Relaxed structures from a DFT study of interstitial H in InN (P63mc)

They can include metastable forms and reference structures, such as a clean host or a free molecule. Learned potentials proposed many of the starting structures, and made any amorphous part.

A periodic cell (HIn36N36, net moment 1 μB), relaxed in HSE06:
73
Lattice="10.6423 0 0 5.3212 9.2165 0 0 0 11.4437" pbc="T T T"
H 0.025 0.011 1.098
N 3.561 2.051 2.155
N 7.11 2.051 2.155
N 10.656 2.072 2.176
N 5.335 5.126 2.156
N 8.879 5.124 2.154
N 12.431 5.124 2.155
N 7.122 8.189 2.173
N 10.655 8.197 2.155
N 14.189 8.189 2.171
In 5.336 1.028 2.845
In 8.883 1.028 2.849
In 3.562 4.1 2.845
In 7.108 4.099 2.845
In 5.333 7.173 2.849
In 1.788 1.03 2.851
In 10.656 4.12 2.856
In 8.896 7.165 2.854
In 12.417 7.165 2.855
N 1.793 1.034 5.019
N 5.34 1.03 5.014
N 8.887 1.034 5.018
N 3.564 4.105 5.015
N 7.114 4.106 5.015
N 10.66 4.111 5.024
N 5.34 7.177 5.018
N 8.889 7.175 5.023
N 12.431 7.175 5.024
In 3.569 2.058 5.705
In 7.112 2.058 5.704
In 10.661 2.06 5.705
In 5.339 5.127 5.704
In 8.884 5.129 5.717
In 12.436 5.128 5.716
In 7.114 8.202 5.705
In 10.661 8.203 5.715
In 14.207 8.201 5.705
N 3.566 2.055 7.872
N 7.104 2.055 7.872
N 10.656 2.055 7.874
N 5.334 5.119 7.872
N 8.883 5.126 7.887
N 12.428 5.125 7.886
N 7.109 8.197 7.873
N 10.655 8.195 7.885
N 14.201 8.196 7.873
In 1.79 1.031 8.556
In 5.335 1.029 8.569
In 8.879 1.031 8.555
In 3.562 4.1 8.569
In 7.107 4.1 8.57
In 10.655 4.098 8.577
In 5.334 7.169 8.554
In 8.879 7.175 8.577
In 12.432 7.175 8.575
N 1.806 1.041 10.719
N 5.339 1.031 10.739
N 8.871 1.04 10.718
N 3.564 4.104 10.739
N 7.113 4.105 10.74
N 10.659 4.091 10.749
N 5.337 7.158 10.717
N 8.874 7.182 10.749
N 12.441 7.181 10.748
In 10.66 2.033 11.431
In 3.568 2.058 11.426
In 7.11 2.058 11.426
In 5.339 5.125 11.427
In 8.887 5.129 11.427
In 12.433 5.128 11.428
In 7.09 8.212 11.429
In 10.659 8.2 11.428
In 14.224 8.211 11.428

A periodic cell (HIn36N36, charge +1), relaxed in DD-RSH-CAM:
73
Lattice="10.6423 0 0 5.3212 9.2165 0 0 0 11.4437" pbc="T T T"
H 11.616 2.615 1.752
N 7.124 2.058 2.147
N 10.784 2.129 2.1
N 14.215 8.21 2.147
N 3.532 2.03 2.165
N 5.297 5.105 2.157
N 8.838 5.132 2.153
N 12.394 5.111 2.166
N 7.091 8.157 2.152
N 10.65 8.194 2.159
In 5.334 1.026 2.843
In 12.426 7.175 2.843
In 1.861 0.91 2.936
In 8.83 1.001 2.853
In 3.531 4.085 2.861
In 7.074 4.106 2.856
In 10.586 4.228 2.939
In 5.321 7.144 2.856
In 8.875 7.171 2.852
N 5.338 1.03 5.009
N 8.903 1.044 4.99
N 3.547 4.096 5.024
N 7.098 4.106 5.019
N 5.331 7.165 5.019
N 8.88 7.175 5.019
N 12.43 7.179 5.009
N 1.789 1.013 5.065
N 10.64 4.115 5.067
In 3.573 2.055 5.724
In 7.106 2.061 5.701
In 10.663 2.06 5.729
In 5.319 5.119 5.719
In 8.853 5.138 5.739
In 12.435 5.139 5.725
In 7.102 8.171 5.738
In 10.654 8.2 5.711
In 14.206 8.196 5.7
N 3.546 2.043 7.886
N 7.085 2.046 7.866
N 10.634 2.041 7.898
N 5.308 5.11 7.886
N 8.852 5.121 7.896
N 12.413 5.119 7.887
N 7.089 8.174 7.895
N 10.637 8.187 7.88
N 14.184 8.181 7.865
In 8.843 1.008 8.538
In 1.779 1.009 8.551
In 5.317 1.017 8.569
In 3.537 4.088 8.581
In 7.081 4.09 8.572
In 10.633 4.106 8.552
In 5.311 7.156 8.571
In 8.868 7.167 8.583
In 12.409 7.165 8.57
N 1.764 1.014 10.729
N 5.31 1.022 10.743
N 8.824 0.998 10.717
N 7.086 4.096 10.742
N 10.629 4.092 10.73
N 5.317 7.16 10.742
N 12.409 7.158 10.744
N 3.533 4.087 10.753
N 8.868 7.168 10.752
In 10.594 2.019 11.255
In 3.536 2.038 11.427
In 7.075 2.053 11.415
In 5.308 5.113 11.429
In 8.859 5.119 11.423
In 12.402 5.114 11.428
In 7.089 8.185 11.422
In 10.641 8.192 11.43
In 14.185 8.173 11.415

A periodic cell (HIn36N36, net moment 1 μB), relaxed in DD-RSH-CAM:
73
Lattice="10.6423 0 0 5.3212 9.2165 0 0 0 11.4437" pbc="T T T"
H 11.619 2.618 1.752
N 7.125 2.062 2.147
N 10.787 2.132 2.102
N 14.218 8.209 2.148
N 3.536 2.032 2.165
N 5.298 5.106 2.155
N 8.838 5.134 2.151
N 12.398 5.114 2.165
N 7.093 8.158 2.151
N 10.651 8.195 2.158
In 5.337 1.026 2.844
In 8.837 1.004 2.848
In 12.427 7.178 2.845
In 1.868 0.909 2.937
In 3.533 4.086 2.861
In 7.075 4.109 2.855
In 10.589 4.236 2.94
In 5.324 7.143 2.856
In 8.877 7.173 2.852
N 5.337 1.029 5.01
N 8.905 1.044 4.989
N 3.546 4.095 5.024
N 7.097 4.106 5.019
N 5.331 7.165 5.019
N 8.879 7.175 5.019
N 12.429 7.178 5.01
N 1.787 1.013 5.066
N 10.64 4.113 5.068
In 3.573 2.055 5.723
In 7.106 2.059 5.698
In 10.663 2.059 5.735
In 5.318 5.118 5.718
In 8.853 5.138 5.739
In 12.435 5.138 5.724
In 7.102 8.17 5.738
In 10.654 8.199 5.71
In 14.205 8.197 5.698
N 3.546 2.043 7.886
N 7.086 2.046 7.865
N 10.634 2.041 7.902
N 5.308 5.111 7.884
N 8.853 5.122 7.896
N 12.413 5.119 7.886
N 7.09 8.175 7.896
N 10.639 8.188 7.88
N 14.185 8.184 7.864
In 8.844 1.008 8.541
In 1.779 1.009 8.553
In 5.317 1.018 8.569
In 3.537 4.088 8.58
In 7.081 4.09 8.57
In 10.633 4.106 8.553
In 5.311 7.156 8.57
In 8.869 7.167 8.583
In 12.411 7.165 8.569
N 1.761 1.011 10.73
N 5.306 1.02 10.743
N 8.821 0.996 10.72
N 7.083 4.094 10.74
N 10.625 4.09 10.73
N 5.314 7.159 10.74
N 12.406 7.157 10.743
N 3.53 4.085 10.752
N 8.867 7.167 10.75
In 10.592 2.018 11.256
In 3.532 2.037 11.428
In 7.072 2.052 11.417
In 5.307 5.112 11.428
In 8.856 5.118 11.422
In 12.399 5.112 11.428
In 7.087 8.182 11.422
In 10.639 8.191 11.431
In 14.183 8.171 11.417

A periodic cell (HIn36N36, charge -1), relaxed in DD-RSH-CAM:
73
Lattice="10.6423 0 0 5.3212 9.2165 0 0 0 11.4437" pbc="T T T"
In 10.66 1.96 0.02
In 14.289 8.246 0.012
In 7.023 8.251 0.02
H 0.022 0.01 0.799
N 7.113 2.05 2.157
N 3.56 2.051 2.156
N 10.658 2.103 2.217
N 5.335 5.129 2.157
N 8.885 5.127 2.163
N 12.428 5.127 2.163
N 7.151 8.174 2.217
N 10.656 8.193 2.162
N 14.165 8.174 2.206
In 1.774 1.022 2.84
In 5.335 1.023 2.839
In 8.899 1.02 2.838
In 3.557 4.103 2.839
In 7.113 4.103 2.839
In 5.335 7.191 2.838
In 10.656 4.12 2.871
In 8.899 7.163 2.869
In 12.415 7.164 2.866
N 1.796 1.036 5.018
N 5.341 1.024 5.011
N 8.887 1.034 5.017
N 3.559 4.11 5.011
N 7.122 4.11 5.011
N 10.661 4.121 5.046
N 5.34 7.177 5.017
N 8.9 7.17 5.043
N 12.422 7.171 5.042
In 3.571 2.061 5.694
In 7.111 2.06 5.692
In 10.662 2.062 5.696
In 5.341 5.126 5.691
In 8.888 5.131 5.74
In 12.435 5.131 5.738
In 7.118 8.201 5.695
In 10.661 8.201 5.737
In 14.205 8.2 5.696
N 3.573 2.06 7.856
N 7.094 2.058 7.855
N 10.654 2.054 7.863
N 5.333 5.108 7.853
N 8.883 5.126 7.909
N 12.425 5.125 7.907
N 7.108 8.196 7.861
N 10.653 8.193 7.908
N 14.198 8.194 7.862
In 1.796 1.034 8.546
In 8.87 1.033 8.544
In 5.332 7.159 8.543
In 5.333 1.032 8.574
In 3.564 4.098 8.574
In 7.102 4.097 8.575
In 10.654 4.084 8.604
In 8.865 7.181 8.605
In 12.439 7.179 8.603
N 5.34 1.03 10.742
N 1.849 1.068 10.684
N 8.83 1.062 10.681
N 3.564 4.106 10.742
N 7.115 4.105 10.743
N 5.335 7.108 10.678
N 10.66 4.066 10.774
N 8.849 7.198 10.774
N 12.463 7.193 10.772
In 3.576 2.062 11.421
In 7.106 2.06 11.422
In 5.339 5.12 11.421
In 8.89 5.132 11.433
In 12.43 5.13 11.433
In 10.658 8.196 11.432

A periodic cell (HIn36N36, net moment 1 μB), relaxed in DD-RSH-CAM:
73
Lattice="10.6423 0 0 5.3212 9.2165 0 0 0 11.4437" pbc="T T T"
H 0.031 0.015 1.103
N 3.56 2.052 2.155
N 7.107 2.051 2.155
N 10.655 2.065 2.174
N 5.333 5.124 2.155
N 8.88 5.123 2.155
N 12.428 5.124 2.156
N 7.117 8.19 2.173
N 10.654 8.195 2.156
N 14.191 8.19 2.171
In 5.333 1.026 2.845
In 3.558 4.101 2.845
In 7.107 4.1 2.845
In 1.791 1.031 2.855
In 8.876 1.029 2.853
In 10.654 4.115 2.853
In 5.332 7.168 2.854
In 8.892 7.165 2.852
In 12.418 7.166 2.852
N 1.794 1.034 5.022
N 5.34 1.031 5.015
N 8.887 1.034 5.021
N 3.565 4.106 5.015
N 7.115 4.106 5.016
N 10.661 4.11 5.021
N 5.34 7.177 5.021
N 8.89 7.176 5.021
N 12.431 7.176 5.022
In 3.57 2.06 5.706
In 7.111 2.059 5.706
In 10.661 2.06 5.705
In 5.34 5.127 5.705
In 8.886 5.13 5.715
In 12.435 5.13 5.715
In 7.115 8.201 5.705
In 10.661 8.203 5.714
In 14.206 8.201 5.706
N 3.563 2.054 7.874
N 7.104 2.053 7.874
N 10.654 2.053 7.873
N 5.333 5.12 7.873
N 8.88 5.124 7.884
N 12.428 5.123 7.884
N 7.108 8.196 7.874
N 10.654 8.196 7.884
N 14.201 8.195 7.874
In 1.788 1.03 8.558
In 5.333 1.029 8.569
In 8.879 1.029 8.558
In 3.561 4.099 8.569
In 7.105 4.099 8.569
In 10.654 4.097 8.572
In 5.333 7.169 8.558
In 8.878 7.173 8.572
In 12.43 7.173 8.572
N 1.805 1.041 10.722
N 5.34 1.033 10.74
N 8.875 1.04 10.723
N 3.567 4.105 10.739
N 7.113 4.104 10.739
N 10.661 4.101 10.744
N 5.34 7.163 10.722
N 8.884 7.179 10.743
N 12.437 7.179 10.743
In 10.661 2.047 11.426
In 3.569 2.059 11.426
In 7.112 2.058 11.426
In 5.34 5.127 11.426
In 8.886 5.129 11.427
In 12.435 5.129 11.428
In 7.104 8.208 11.425
In 10.661 8.202 11.429
In 14.217 8.207 11.426
